Pb4S3SeTe4 (P3m1)

Pb4S3SeTe4 was built from Sn4S3SeTe4 (P3m1; itself made from SnS2 by substitution) by replacing Sn by Pb.

rVV10: plane-wave DFT (our DFT code), gave the structure
r2SCAN+rVV10: meta-GGA DFT (our DFT code), relaxed for itself
BEEF-vdW: plane-wave DFT (VASP), relaxed for itself

Computing times, on virtual CPUs of a shared AMD EPYC server
Method | k-points | One run
rVV10 (our DFT code) | 9×9×1 | 59 s on 1 CPU
BEEF-vdW (VASP) | 9×9×1 | not given
r2SCAN+rVV10 (our DFT code) | 9×9×1 | 57 s on 2 CPUs
HSE06 (our DFT code) | 5×5×1 | 2.5 min on 2 CPUs
HSEsol+SOC (our DFT code) | 5×5×1 | 11 min on 8 CPUs
One run is the wall time to compute the 12-atom cell from scratch, at fixed geometry with those k-points, plus any analysis of its bands, orbitals and charges, which differs between methods.

A machine-learned potential finds that this structure, once disturbed, distorts and gains at least 161 meV per atom. rVV10: This metal's phonons change too much with the k-mesh or smearing to give. The formation energy's elemental references include the S8 molecule. BEEF-vdW is a GGA with nonlocal correlation for dispersion forces, fitted with surface chemistry in mind. The density of states is a broadened average over interpolated bands, and can be 20% or more from the value at the Fermi level itself. The geometry comes from the rVV10 functional, which tends to make lattice constants too large, by up to about 3%.

The crystal is trigonal (P3m1). Its primitive cell in POSCAR format:
Pb4S3SeTe4
1.0
3.9612 0 0
-1.9806 3.4305 0
0 0 27.0341
S Se Pb Te
3 1 4 4
Direct
0.6667 0.3333 0.3856
0.3333 0.6667 0.1429
0 0 0.739
0 0 0.4783
0.3333 0.6667 0.3288
0.6667 0.3333 0.0854
0.3333 0.6667 0.7949
0.6667 0.3333 0.5417
0 0 0.9838
0 0 0.2348
0.6667 0.3333 0.9033
0.3333 0.6667 0.6314

Method | Formation energy (eV/atom) | Volume per atom (Å³) | Density of states within 0.4 eV of E_F (states/eV per atom)
rVV10 | −0.070 | 30.61 | 0.85
r2SCAN+rVV10 | −0.087 | 29.97 | 0.66
BEEF-vdW | −0.040 | 33.41 | 0.75

It has no band gap in rVV10.

At 0 K, rVV10 finds a vibration that is very soft or unstable.